Relaxed structures: VO2

Films of VO2 with (100) faces were cut to different thicknesses. Each has the bulk's composition, and bare surfaces. The in-plane lattice was held at the bulk's, and all atoms relaxed.

VO2 (P42/mnm), relaxed in PBEsol (GPAW) (doubtful):
{"group": "P4_2/mnm", "cell": {"a": 4.586, "c": 2.752}, "sites": [["O", "4g", 0.2026, 0.7974, 0], ["V", "2b", 0, 0, 0.5]]}

The (100) surface of VO2 (P42/mnm), 4.6 Å film, relaxed in PBEsol (GPAW) (doubtful):
6
Lattice="2.7524 0 0 0 4.586 0 0 0 17.1379" pbc="T T F"
O 0 3.859 6.453
V 1.376 4.355 7.486
O 0 0.957 8.26
O 1.376 3.25 8.877
V 0 2.062 9.652
O 1.376 1.566 10.685

The (100) surface of VO2 (P42/mnm), 6.9 Å film, relaxed in PBEsol (GPAW) (doubtful):
9
Lattice="2.7524 0 0 0 4.586 0 0 0 19.4236" pbc="T T F"
O 0 4.074 6.441
V 1.376 4.535 7.497
O 0 1.095 8.25
O 1.376 3.328 8.783
V 0 2.293 9.712
O 1.376 1.258 10.641
O 0 3.491 11.173
V 1.376 0.051 11.927
O 0 0.512 12.982

The (100) surface of VO2 (P42/mnm), 9.1 Å film, relaxed in PBEsol (GPAW) (doubtful):
12
Lattice="2.7524 0 0 0 4.586 0 0 0 21.7092" pbc="T T F"
O 0 3.97 6.442
V 1.376 4.44 7.497
O 0 1.006 8.217
O 1.376 3.227 8.753
V 0 2.187 9.728
O 1.376 1.221 10.608
O 0 3.514 11.101
V 1.376 4.48 11.981
O 0 0.934 12.956
O 1.376 3.299 13.493
V 0 2.147 14.212
O 1.376 1.677 15.267

The (100) surface of VO2 (P42/mnm), 11.4 Å film, relaxed in PBEsol (GPAW) (doubtful):
15
Lattice="2.7524 0 0 0 4.586 0 0 0 23.9949" pbc="T T F"
O 0 4.098 6.43
V 1.376 4.55 7.493
O 0 1.117 8.213
O 1.376 3.333 8.737
V 0 2.298 9.734
O 1.376 1.336 10.593
O 0 3.636 11.059
V 1.376 0 11.997
O 0 0.95 12.936
O 1.376 3.25 13.401
V 0 2.288 14.26
O 1.376 1.253 15.258
O 0 3.469 15.782
V 1.376 0.036 16.501
O 0 0.488 17.565
